Relaxed structures: In6P2As3Sb

In In6P2As3Sb, one P atom in 6 (site 1 of 2) was replaced by N or Sn. All runs used one cell of 36 atoms, in which the atoms and the lattice relaxed.

In6P2As3Sb (P3m1), relaxed in r2SCAN:
{"group": "P3m1", "cell": {"a": 3.989, "c": 20.115}, "sites": [["As", "1b", "1/3", "2/3", 0.1619], ["As", "1b", "1/3", "2/3", 0.6752], ["As", "1c", "2/3", "1/3", 0.8406], ["In", "1a", 0, 0, 0.2402], ["In", "1a", 0, 0, 0.7631], ["In", "1b", "1/3", "2/3", 0.3928], ["In", "1b", "1/3", "2/3", 0.926], ["In", "1c", "2/3", "1/3", 0.0778], ["In", "1c", "2/3", "1/3", 0.5994], ["P", "1a", 0, 0, 0.0014], ["P", "1c", "2/3", "1/3", 0.3238], ["Sb", "1a", 0, 0, 0.4978]]}

In6P2As3Sb (P3m1), relaxed in PBEsol:
{"group": "P3m1", "cell": {"a": 3.958, "c": 20.013}, "sites": [["As", "1b", "1/3", "2/3", 0.1617], ["As", "1b", "1/3", "2/3", 0.6754], ["As", "1c", "2/3", "1/3", 0.841], ["In", "1a", 0, 0, 0.2418], ["In", "1a", 0, 0, 0.7622], ["In", "1b", "1/3", "2/3", 0.3935], ["In", "1b", "1/3", "2/3", 0.9263], ["In", "1c", "2/3", "1/3", 0.0778], ["In", "1c", "2/3", "1/3", 0.598], ["P", "1a", 0, 0, 0.0015], ["P", "1c", "2/3", "1/3", 0.3233], ["Sb", "1a", 0, 0, 0.4974]]}

In6P2As3Sb (P3m1), relaxed in r2SCAN+SOC:
{"group": "P3m1", "cell": {"a": 3.992, "c": 20.088}, "sites": [["As", "1b", "1/3", "2/3", 0.8406], ["As", "1c", "2/3", "1/3", 0.1619], ["As", "1c", "2/3", "1/3", 0.675], ["In", "1a", 0, 0, 0.2403], ["In", "1a", 0, 0, 0.7631], ["In", "1b", "1/3", "2/3", 0.0779], ["In", "1b", "1/3", "2/3", 0.5993], ["In", "1c", "2/3", "1/3", 0.3929], ["In", "1c", "2/3", "1/3", 0.926], ["P", "1a", 0, 0, 0.0013], ["P", "1b", "1/3", "2/3", 0.3239], ["Sb", "1a", 0, 0, 0.4978]]}

N substituting for P (site 1 of 2) in In6P2As3Sb (P3m1), 1 in 6, relaxed in r2SCAN:
{"group": "P31m", "cell": {"a": 6.849, "c": 20.054}, "sites": [["As", "3c", 0, 0.3326, 0.1583], ["As", "3c", 0, 0.334, 0.6773], ["As", "3c", 0, 0.6689, 0.8436], ["In", "1a", 0, 0, 0.2367], ["In", "1a", 0, 0, 0.7664], ["In", "2b", "1/3", "2/3", 0.238], ["In", "2b", "1/3", "2/3", 0.7662], ["In", "3c", 0, 0.2979, 0.9329], ["In", "3c", 0, 0.3343, 0.3913], ["In", "3c", 0, 0.6656, 0.6006], ["In", "3c", 0, 0.6939, 0.0726], ["N", "1a", 0, 0, 0.0001], ["P", "2b", "1/3", "2/3", 0.0007], ["P", "3c", 0, 0.6663, 0.3213], ["Sb", "1a", 0, 0, 0.498], ["Sb", "2b", "1/3", "2/3", 0.4975]]}

N substituting for P (site 1 of 2) in In6P2As3Sb (P3m1), 1 in 6, relaxed in PBEsol:
{"group": "P31m", "cell": {"a": 6.783, "c": 20.036}, "sites": [["As", "3c", 0, 0.3329, 0.6776], ["As", "3c", 0, 0.3354, 0.1582], ["As", "3c", 0, 0.6658, 0.8445], ["In", "1a", 0, 0, 0.2376], ["In", "1a", 0, 0, 0.7664], ["In", "2b", "1/3", "2/3", 0.2398], ["In", "2b", "1/3", "2/3", 0.7646], ["In", "3c", 0, 0.2999, 0.9332], ["In", "3c", 0, 0.3344, 0.3918], ["In", "3c", 0, 0.6653, 0.5991], ["In", "3c", 0, 0.6959, 0.0722], ["N", "1a", 0, 0, 0.0012], ["P", "2b", "1/3", "2/3", 0.0013], ["P", "3c", 0, 0.6669, 0.3208], ["Sb", "1a", 0, 0, 0.4973], ["Sb", "2b", "1/3", "2/3", 0.497]]}

N substituting for P (site 1 of 2) in In6P2As3Sb (P3m1), 1 in 6, relaxed in r2SCAN+SOC:
{"group": "P31m", "cell": {"a": 6.853, "c": 20.036}, "sites": [["As", "3c", 0, 0.3327, 0.1583], ["As", "3c", 0, 0.334, 0.6771], ["As", "3c", 0, 0.6689, 0.8436], ["In", "1a", 0, 0, 0.2368], ["In", "1a", 0, 0, 0.7665], ["In", "2b", "1/3", "2/3", 0.238], ["In", "2b", "1/3", "2/3", 0.7662], ["In", "3c", 0, 0.2973, 0.9331], ["In", "3c", 0, 0.3343, 0.3913], ["In", "3c", 0, 0.6656, 0.6003], ["In", "3c", 0, 0.6932, 0.073], ["N", "1a", 0, 0, 0.9998], ["P", "2b", "1/3", "2/3", 0.0007], ["P", "3c", 0, 0.6663, 0.3214], ["Sb", "1a", 0, 0, 0.4979], ["Sb", "2b", "1/3", "2/3", 0.4974]]}

Sn substituting for P (site 1 of 2) in In6P2As3Sb (P3m1), 1 in 6, relaxed in r2SCAN:
{"group": "P31m", "cell": {"a": 6.993, "c": 20.0}, "sites": [["As", "3c", 0, 0.3259, 0.1635], ["As", "3c", 0, 0.3337, 0.6741], ["As", "3c", 0, 0.6732, 0.8387], ["In", "1a", 0, 0, 0.2462], ["In", "1a", 0, 0, 0.7569], ["In", "2b", "1/3", "2/3", 0.243], ["In", "2b", "1/3", "2/3", 0.7603], ["In", "3c", 0, 0.3325, 0.3955], ["In", "3c", 0, 0.3625, 0.9206], ["In", "3c", 0, 0.64, 0.0832], ["In", "3c", 0, 0.6685, 0.5973], ["P", "2b", "1/3", "2/3", 0.0018], ["P", "3c", 0, 0.6665, 0.3249], ["Sb", "1a", 0, 0, 0.4973], ["Sb", "2b", "1/3", "2/3", 0.4981], ["Sn", "1a", 0, 0, 0.9998]]}

Sn substituting for P (site 1 of 2) in In6P2As3Sb (P3m1), 1 in 6, relaxed in PBEsol:
{"group": "P31m", "cell": {"a": 6.953, "c": 19.813}, "sites": [["As", "3c", 0, 0.3216, 0.163], ["As", "3c", 0, 0.3352, 0.6743], ["As", "3c", 0, 0.6777, 0.8394], ["In", "1a", 0, 0, 0.248], ["In", "1a", 0, 0, 0.7553], ["In", "2b", "1/3", "2/3", 0.2433], ["In", "2b", "1/3", "2/3", 0.7605], ["In", "3c", 0, 0.3328, 0.3957], ["In", "3c", 0, 0.3642, 0.9207], ["In", "3c", 0, 0.6386, 0.0835], ["In", "3c", 0, 0.6688, 0.5965], ["P", "2b", "1/3", "2/3", 0.0022], ["P", "3c", 0, 0.6656, 0.3244], ["Sb", "1a", 0, 0, 0.4969], ["Sb", "2b", "1/3", "2/3", 0.4979], ["Sn", "1a", 0, 0, 0.9997]]}

Sn substituting for P (site 1 of 2) in In6P2As3Sb (P3m1), 1 in 6, relaxed in r2SCAN+SOC:
{"group": "P31m", "cell": {"a": 6.996, "c": 19.975}, "sites": [["As", "3c", 0, 0.3261, 0.1636], ["As", "3c", 0, 0.3338, 0.674], ["As", "3c", 0, 0.6734, 0.8386], ["In", "1a", 0, 0, 0.2464], ["In", "1a", 0, 0, 0.7568], ["In", "2b", "1/3", "2/3", 0.2432], ["In", "2b", "1/3", "2/3", 0.7602], ["In", "3c", 0, 0.3326, 0.3956], ["In", "3c", 0, 0.3624, 0.9206], ["In", "3c", 0, 0.6402, 0.0832], ["In", "3c", 0, 0.6683, 0.5972], ["P", "2b", "1/3", "2/3", 0.0018], ["P", "3c", 0, 0.6666, 0.325], ["Sb", "1a", 0, 0, 0.4974], ["Sb", "2b", "1/3", "2/3", 0.498], ["Sn", "1a", 0, 0, 0.9999]]}
